Crystal record: PdSn2 (Pnnm)

PdSn2 was modelled from AuSn2 (Pnnm) by replacing Au by Pd.

Method
The geometry is from r2SCAN (our DFT code, 500 eV cutoff) under symmetry constraints. Values from the hybrid HSE06 (our DFT code), PBEsol (our DFT code) and the hybrid HISS+SOC (our DFT code) follow a separate relaxation.

Computing times, on virtual CPUs of a shared AMD EPYC server
Method | k-points | One run
r2SCAN (our DFT code) | 6×5×9 | 53 s on 1 CPU
PBEsol (our DFT code) | 6×5×9 | 39 s on 1 CPU
r2SCAN (our DFT code, second run) | 6×5×9 | 27 s on 1 CPU
HSE06 (our DFT code) | 5×4×7 | 66 s on 2 CPUs
HISS+SOC (our DFT code) | 5×4×7 | 2 min on 8 CPUs
One run is the wall time to compute the 6-atom cell from scratch, at fixed geometry with those k-points, plus any analysis of its bands, orbitals and charges, which differs between methods.

The cell's proportions changed by 41% as it relaxed. HSE06 tends to make a metal's bands too wide and its moments too large, so a GGA is often nearer to measurement. HISS+SOC tends to make a metal's bands too wide and its moments too large, so a GGA is often nearer to measurement. HISS is a doubly range-separated hybrid on PBE, with exact exchange only at middle range. The density of states is a broadened average over interpolated bands, and can be 20% or more from the value at the Fermi level itself.

Structure
data_PdSn2
_symmetry_space_group_name_H-M 'Pnnm'
_symmetry_Int_Tables_number 58
_cell_length_a 6.427
_cell_length_b 6.553
_cell_length_c 3.231
_cell_angle_alpha 90
_cell_angle_beta 90
_cell_angle_gamma 90
loop_
_atom_site_label
_atom_site_fract_x
_atom_site_fract_y
_atom_site_fract_z
Sn1 0.1878 0.3711 0
Pd1 0 0 0

Stability
At 0 K, r2SCAN finds no imaginary vibration at the zone centre.

Properties
Property | r2SCAN | HSE06 | PBEsol | HISS+SOC
Formation energy (eV/atom) | −0.303 | −0.418 | −0.392 | n/a
Volume per atom (Å³) | 22.68 | 22.40 | 22.13 | 22.15
Bulk modulus (GPa) | n/a | 85 | 85 | n/a
Density of states at E_F (states/eV per atom) | 0.41 | 0.35 | 0.43 | 0.31
Highest phonon at Γ (cm⁻¹) | 184 | 191 | 194 | n/a

It has no band gap in r2SCAN. It has none in HSE06 or HISS+SOC either. BEEF-vdW in the program VASP disagrees on the bulk modulus, giving 63 GPa.

Experiment
A sample of this composition has been made, with a cell that fits I41/acd (Sharma and Awana, 2022).